Crystal record: Sn5Ge4Pb3 (P3m1)

This crystal was built from Sn5Ge4Si3 (P3m1; itself made from Ge by substitution) by replacing Si by Pb.

r2SCAN: meta-GGA DFT (our DFT code), gave the structure
HSE06: hybrid DFT (VASP), at the r2SCAN geometry
PBEsol: plane-wave DFT (our DFT code), relaxed for itself

Computing times, on virtual CPUs of a shared AMD EPYC server
Method | k-points | One run
r2SCAN (our DFT code) | 8×8×2 | 2.1 min on 1 CPU
PBEsol (our DFT code) | 8×8×2 | 85 s on 1 CPU
LAK (VASP) | 8×8×2 | not given
SCAN+rVV10 (VASP) | 8×8×2 | not given
sX-LDA (VASP) | 5×5×1 | not given
HSE06 (VASP) | 8×8×2 | not given
One run is the wall time to compute the 12-atom cell from scratch, at fixed geometry with those k-points, plus any analysis of its bands, orbitals and charges, which differs between methods. HSE06 (VASP) takes its exact exchange from every second k-point along each axis.

HSE06 tends to make a metal's bands too wide and its moments too large, so a GGA is often nearer to measurement. The density of states is a broadened average over interpolated bands, and can be 20% or more from the value at the Fermi level itself.

The crystal is trigonal (P3m1). Its primitive cell in extended XYZ format, in Å:
12
Lattice="4.4894 0 0 -2.2447 3.8879 0 0 0 22.3109" pbc="T T T"
Pb 0 0 3.054
Pb 2.245 1.296 14.54
Pb 0 0 18.199
Ge 0 0 10.771
Ge 0 0 15.444
Ge 2.245 1.296 19.127
Ge 2.245 1.296 21.618
Sn 0 0 0.137
Sn 2.245 1.296 4.228
Sn 2.245 1.296 7.055
Sn 0 0 8.099
Sn 2.245 1.296 11.593

At 0 K, r2SCAN finds no imaginary vibration at the zone centre, though the machine-learned potential PET-OMAD-S finds a vibration that is very soft or unstable. In r2SCAN it is unstable against its elements.

Formation energy (eV/atom): r2SCAN gives 0.149, PBEsol gives 0.175
Volume per atom (Å³): r2SCAN gives 32.45, PBEsol gives 32.07
Bulk modulus (GPa): PBEsol gives 43
Density of states within 0.4 eV of E_F (states/eV per atom): r2SCAN gives 0.15, HSE06 gives 0.08, PBEsol gives 0.21
Shear modulus (GPa): PBEsol gives 21
Debye temperature from elasticity (K): PBEsol gives 186

It has no band gap in r2SCAN. It has none in HSE06 either.